Relaxed structures: FeCoPtNi

Films of FeCoPtNi with (110) faces were cut to different thicknesses. Each has the bulk's composition, and bare surfaces. Indices refer to the conventional cell of the ordered crystal (Pmm2). The in-plane lattice was held at the bulk's, and all atoms relaxed.

The (110) surface of FeCoPtNi (Pmm2), 4.2 Å film, spin-polarized, relaxed in PBEsol (VASP):
8
Lattice="5.2163 0 0 0 4.3716 0 0 0 15.0933" pbc="T T F"
Pt 0.011 2.825 6.456
Fe 2.62 2.827 6.548
Co 1.346 0.63 6.608
Ni 3.848 0.626 6.581
Fe 2.62 1.242 8.546
Co 1.346 3.439 8.485
Ni 3.848 3.442 8.512
Pt 0.011 1.243 8.638

The (110) surface of FeCoPtNi (Pmm2), 6.3 Å film, spin-polarized, relaxed in PBEsol (VASP):
12
Lattice="5.2163 0 0 0 4.3716 0 0 0 17.1867" pbc="T T F"
Pt 0.013 2.802 6.475
Fe 2.622 2.812 6.55
Co 1.358 0.591 6.599
Ni 3.84 0.588 6.558
Fe 2.615 1.255 8.593
Pt 5.215 1.255 8.593
Co 1.373 3.441 8.593
Ni 3.822 3.441 8.593
Co 1.358 1.919 10.588
Ni 3.84 1.922 10.629
Fe 2.622 4.07 10.637
Pt 0.013 4.08 10.711

The (110) surface of FeCoPtNi (Pmm2), 8.4 Å film, spin-polarized, relaxed in PBEsol (VASP):
16
Lattice="5.2163 0 0 0 4.3716 0 0 0 19.28" pbc="T T F"
Pt 0.013 2.786 6.462
Fe 2.622 2.787 6.535
Co 1.368 0.583 6.608
Ni 3.838 0.58 6.58
Pt 0.004 1.262 8.606
Fe 2.614 1.254 8.606
Co 1.368 3.433 8.554
Ni 3.822 3.425 8.567
Co 1.368 1.89 10.726
Ni 3.822 1.898 10.713
Pt 0.004 4.061 10.674
Fe 2.614 4.07 10.674
Co 1.368 0.369 12.672
Ni 3.838 0.373 12.7
Fe 2.622 2.537 12.745
Pt 0.013 2.538 12.818
